Relaxed structures: InAlN2

In InAlN2 at 6 GPa, every Al atom was replaced by B, Sc or Ga. Each began in the structure of InAlN2, and the atoms and the lattice relaxed at 6 GPa within its symmetry.

InBN2 (P3m1), at 6 GPa, relaxed in PBE (VASP):
{"group": "P3m1", "cell": {"a": 3.034, "c": 5.197}, "sites": [["B", "1a", 0, 0, 0.5231], ["In", "1c", "2/3", "1/3", 0.0136], ["N", "1a", 0, 0, 0.8023], ["N", "1c", "2/3", "1/3", 0.421]]}

InScN2 (P3m1), at 6 GPa, relaxed in PBE (VASP):
{"group": "P3m1", "cell": {"a": 3.531, "c": 5.425}, "sites": [["In", "1c", "2/3", "1/3", 0.997], ["N", "1a", 0, 0, 0.8749], ["N", "1c", "2/3", "1/3", 0.398], ["Sc", "1a", 0, 0, 0.4901]]}

InGaN2 (P3m1), at 6 GPa, relaxed in PBE (VASP):
{"group": "P3m1", "cell": {"a": 3.35, "c": 5.5}, "sites": [["Ga", "1a", 0, 0, 0.5044], ["In", "1c", "2/3", "1/3", 0.0038], ["N", "1a", 0, 0, 0.854], ["N", "1c", "2/3", "1/3", 0.3979]]}
